Relaxed structures: Zn8S5Se3

One point defect at a time was put into Zn8S5Se3: Zn vacancy (site 8 of 8); Se vacancy (site 3 of 3). The perfect cell has 48 atoms. Its lattice was held, and the atoms relaxed.

Zn8S5Se3 (R3m), relaxed in r2SCAN:
{"group": "R3m", "cell": {"a": 3.883, "c": 76.228}, "sites": [["S", "3a", 0, 0, 0.0288], ["S", "3a", 0, 0, 0.3217], ["S", "3a", 0, 0, 0.5338], ["S", "3a", 0, 0, 0.6147], ["S", "3a", 0, 0, 0.9076], ["Se", "3a", 0, 0, 0.1582], ["Se", "3a", 0, 0, 0.404], ["Se", "3a", 0, 0, 0.7811], ["Zn", "3a", 0, 0, 0.1261], ["Zn", "3a", 0, 0, 0.291], ["Zn", "3a", 0, 0, 0.3718], ["Zn", "3a", 0, 0, 0.5033], ["Zn", "3a", 0, 0, 0.584], ["Zn", "3a", 0, 0, 0.749], ["Zn", "3a", 0, 0, 0.8769], ["Zn", "3a", 0, 0, 0.9981]]}

Zn8S5Se3 (R3m), relaxed in PBEsol:
{"group": "R3m", "cell": {"a": 3.859, "c": 75.788}, "sites": [["S", "3a", 0, 0, 0.0923], ["S", "3a", 0, 0, 0.3853], ["S", "3a", 0, 0, 0.4661], ["S", "3a", 0, 0, 0.6784], ["S", "3a", 0, 0, 0.9712], ["Se", "3a", 0, 0, 0.219], ["Se", "3a", 0, 0, 0.5961], ["Se", "3a", 0, 0, 0.8418], ["Zn", "3a", 0, 0, 0.002], ["Zn", "3a", 0, 0, 0.1231], ["Zn", "3a", 0, 0, 0.251], ["Zn", "3a", 0, 0, 0.416], ["Zn", "3a", 0, 0, 0.4966], ["Zn", "3a", 0, 0, 0.6283], ["Zn", "3a", 0, 0, 0.709], ["Zn", "3a", 0, 0, 0.8739]]}

A neutral Zn vacancy (site 8 of 8) in Zn8S5Se3 (R3m), 48-atom cell, relaxed in r2SCAN:
47
Lattice="0 6.7254 0 5.8244 3.3627 0 -1.9415 -1.1209 -25.4095" pbc="T T T"
Zn -0.002 2.24 -25.352
Zn 1.941 5.606 -25.352
Zn 3.884 8.966 -25.352
S 1.941 3.362 -24.561
S 0 0 -24.547
S 3.882 6.725 -24.547
Zn -0.001 -0.001 -22.225
Zn 1.94 3.362 -22.241
Zn 3.882 6.725 -22.225
S 1.94 1.122 -21.464
S 0 4.482 -21.464
S 3.881 4.482 -21.464
Zn 1.94 1.121 -19.136
Zn 0 4.482 -19.136
Zn 3.881 4.483 -19.137
S -0.002 2.241 -18.374
S 3.882 2.241 -18.374
S 1.94 5.604 -18.374
Zn -0.001 2.241 -16.039
Zn 3.882 2.242 -16.039
Zn 1.941 5.604 -16.039
S 1.941 1.12 -15.276
S -0.001 4.483 -15.276
S 3.882 4.483 -15.273
Zn 1.941 1.121 -12.952
Zn 0 4.483 -12.952
Zn 3.883 4.484 -12.948
Se 1.94 3.362 -12.038
Se 0.001 6.725 -12.038
Se 3.883 6.727 -12.038
Zn 1.942 3.363 -9.59
Zn 0.001 6.726 -9.59
Zn 3.884 6.727 -9.59
Se -0.003 2.24 -8.689
Se 3.884 2.246 -8.688
Se 1.946 5.603 -8.688
Zn -0.062 2.206 -6.214
Zn 3.885 2.317 -6.213
Zn 2.007 5.569 -6.213
Se 1.943 1.122 -5.379
Se 0.002 4.485 -5.379
Se 3.885 4.485 -5.203
Zn 1.943 1.122 -2.847
Zn 0.001 4.484 -2.847
S 1.919 3.35 -2.237
S 0.025 6.712 -2.238
S 3.884 6.754 -2.238

A neutral Zn vacancy (site 8 of 8) in Zn8S5Se3 (R3m), 48-atom cell, relaxed in PBEsol:
47
Lattice="0 6.6843 0 5.7888 3.3422 0 -1.9296 -1.1141 -25.2625" pbc="T T T"
Zn -0.001 2.228 -25.218
Zn 3.859 2.228 -25.218
Zn 1.929 5.57 -25.218
S 0 0 -24.422
S 1.929 3.342 -24.428
S 3.859 6.684 -24.422
Zn -0.001 -0.001 -22.109
Zn 1.929 3.342 -22.119
Zn 3.858 6.684 -22.109
S 1.929 1.114 -21.351
S 0 4.455 -21.351
S 3.858 4.455 -21.351
Zn 1.928 1.114 -19.034
Zn -0.001 4.455 -19.034
Zn 3.858 4.455 -19.034
S -0.002 2.227 -18.276
S 3.858 2.228 -18.276
S 1.929 5.57 -18.276
Zn -0.001 2.227 -15.951
Zn 3.859 2.229 -15.951
Zn 1.93 5.569 -15.951
S 1.929 1.114 -15.192
S -0.001 4.456 -15.192
S 3.858 4.456 -15.188
Zn 1.93 1.114 -12.881
Zn 0 4.456 -12.881
Zn 3.859 4.456 -12.875
Se 1.928 3.341 -11.962
Se 0.002 6.683 -11.962
Se 3.859 6.686 -11.962
Zn 1.928 3.341 -9.526
Zn 0.003 6.683 -9.526
Zn 3.86 6.688 -9.526
Se -0.005 2.225 -8.619
Se 3.86 2.235 -8.619
Se 1.936 5.567 -8.619
Zn -0.076 2.184 -6.159
Zn 3.861 2.318 -6.158
Zn 2.008 5.527 -6.158
Se 1.931 1.115 -5.334
Se 0.002 4.457 -5.334
Se 3.861 4.457 -5.096
Zn 1.931 1.115 -2.817
Zn 0.001 4.457 -2.817
S -0.002 0.002 -2.243
S 1.934 3.345 -2.243
S 3.86 6.681 -2.243

A neutral Se vacancy (site 3 of 3) in Zn8S5Se3 (R3m), 48-atom cell, relaxed in r2SCAN:
47
Lattice="0 6.7254 0 5.8244 3.3627 0 -1.9415 -1.1209 -25.4095" pbc="T T T"
Zn -0.01 2.236 -25.315
Zn -1.932 5.599 -25.315
Zn 1.942 5.616 -25.315
S 0 0 -24.563
S 1.941 3.363 -24.575
S 3.883 6.726 -24.563
Zn 0 0 -22.206
Zn 1.941 3.363 -22.21
Zn 3.883 6.726 -22.206
S 1.941 1.122 -21.469
S 0.001 4.483 -21.469
S 3.882 4.483 -21.471
Zn 1.941 1.122 -19.11
Zn 0.001 4.483 -19.11
Zn 3.882 4.483 -19.112
S -0.001 2.241 -18.372
S 3.883 2.243 -18.372
S 1.942 5.604 -18.372
Zn -0.003 2.24 -16.008
Zn 3.883 2.245 -16.008
Zn 1.944 5.603 -16.008
S 1.941 1.121 -15.268
S 0 4.484 -15.268
S 3.883 4.484 -15.255
Zn 1.941 1.121 -12.921
Zn 0 4.484 -12.921
Zn 3.883 4.484 -12.9
Se 1.934 3.359 -12.015
Se 0.007 6.721 -12.015
Se 3.883 6.733 -12.015
Zn -0.004 0.002 -9.551
Zn 1.945 3.365 -9.551
Zn 3.883 6.721 -9.551
Se -0.016 2.233 -8.646
Se 3.883 2.26 -8.646
Se 1.957 5.595 -8.646
Zn -0.448 1.983 -6.183
Zn 3.883 2.759 -6.183
Zn 2.389 5.346 -6.183
Se 1.941 1.121 -5.515
Se 0 4.484 -5.515
Zn 1.942 1.121 -3.122
Zn 0 4.484 -3.122
Zn 3.883 4.484 -2.674
S 1.927 3.354 -2.27
S 0.015 6.717 -2.27
S 3.883 6.743 -2.27

A neutral Se vacancy (site 3 of 3) in Zn8S5Se3 (R3m), 48-atom cell, relaxed in PBEsol:
47
Lattice="0 6.6843 0 5.7888 3.3422 0 -1.9296 -1.1141 -25.2625" pbc="T T T"
Zn -0.004 2.226 -25.181
Zn 1.93 5.574 -25.181
Zn 3.863 8.91 -25.181
S 0 0 -24.434
S 1.93 3.342 -24.436
S 3.859 6.684 -24.434
Zn 0 0 -22.09
Zn 1.929 3.342 -22.088
Zn 3.859 6.685 -22.09
S 3.859 4.456 -21.352
S 1.93 1.114 -21.35
S 0 4.456 -21.35
Zn 1.93 1.114 -19.005
Zn 0 4.456 -19.005
Zn 3.859 4.456 -19.007
S -0.001 2.228 -18.267
S 3.859 2.229 -18.267
S 1.93 5.57 -18.267
Zn -0.003 2.226 -15.916
Zn 3.859 2.231 -15.916
Zn 1.933 5.569 -15.916
S 1.93 1.114 -15.177
S 0 4.456 -15.177
S 3.859 4.456 -15.162
Zn 1.93 1.114 -12.846
Zn 0 4.456 -12.846
Zn 3.859 4.456 -12.821
Se 1.922 3.338 -11.931
Se 0.008 6.68 -11.931
Se 3.859 6.693 -11.931
Zn -0.005 0.003 -9.482
Zn 1.934 3.345 -9.482
Zn 3.859 6.679 -9.482
Se -0.016 2.219 -8.57
Se 3.859 2.247 -8.57
Se 1.946 5.561 -8.57
Zn -0.448 1.97 -6.118
Zn 3.859 2.745 -6.118
Zn 2.377 5.312 -6.118
Se 1.93 1.114 -5.486
Se 0 4.456 -5.486
Zn 1.93 1.114 -3.097
Zn 0 4.456 -3.097
Zn 3.859 4.456 -2.749
S 1.917 3.335 -2.271
S 0.012 6.677 -2.271
S 3.859 6.699 -2.271
